Relaxed structures: ScPb2SbO6

Hydrostatic pressure was applied to ScPb2SbO6. The atoms and the lattice relaxed at each pressure.

ScPb2SbO6 (P4/mmm), unstable to distortion according to a learned potential, relaxed in PBE:
{"group": "P4/mmm", "cell": {"a": 5.785, "c": 4.118}, "sites": [["O", "1b", 0, 0, 0.5], ["O", "1d", 0.5, 0.5, 0.5], ["O", "4j", 0.2408, 0.2408, 0], ["Pb", "2e", 0, 0.5, 0.5], ["Sb", "1a", 0, 0, 0], ["Sc", "1c", 0.5, 0.5, 0]]}

ScPb2SbO6 (P4/mmm), at 2 GPa, relaxed in PBE:
{"group": "P4/mmm", "cell": {"a": 5.758, "c": 4.1}, "sites": [["O", "1b", 0, 0, 0.5], ["O", "1d", 0.5, 0.5, 0.5], ["O", "4j", 0.2411, 0.2411, 0], ["Pb", "2e", 0, 0.5, 0.5], ["Sb", "1a", 0, 0, 0], ["Sc", "1c", 0.5, 0.5, 0]]}

ScPb2SbO6 (P4/mmm), at 4 GPa, relaxed in PBE:
{"group": "P4/mmm", "cell": {"a": 5.733, "c": 4.083}, "sites": [["O", "1b", 0, 0, 0.5], ["O", "1d", 0.5, 0.5, 0.5], ["O", "4j", 0.2414, 0.2414, 0], ["Pb", "2e", 0, 0.5, 0.5], ["Sb", "1a", 0, 0, 0], ["Sc", "1c", 0.5, 0.5, 0]]}

ScPb2SbO6 (P4/mmm), at 6 GPa, relaxed in PBE:
{"group": "P4/mmm", "cell": {"a": 5.71, "c": 4.067}, "sites": [["O", "1b", 0, 0, 0.5], ["O", "1d", 0.5, 0.5, 0.5], ["O", "4j", 0.2417, 0.2417, 0], ["Pb", "2e", 0, 0.5, 0.5], ["Sb", "1a", 0, 0, 0], ["Sc", "1c", 0.5, 0.5, 0]]}

ScPb2SbO6 (P4/mmm), at 8 GPa, relaxed in PBE:
{"group": "P4/mmm", "cell": {"a": 5.687, "c": 4.051}, "sites": [["O", "1b", 0, 0, 0.5], ["O", "1d", 0.5, 0.5, 0.5], ["O", "4j", 0.2419, 0.2419, 0], ["Pb", "2e", 0, 0.5, 0.5], ["Sb", "1a", 0, 0, 0], ["Sc", "1c", 0.5, 0.5, 0]]}
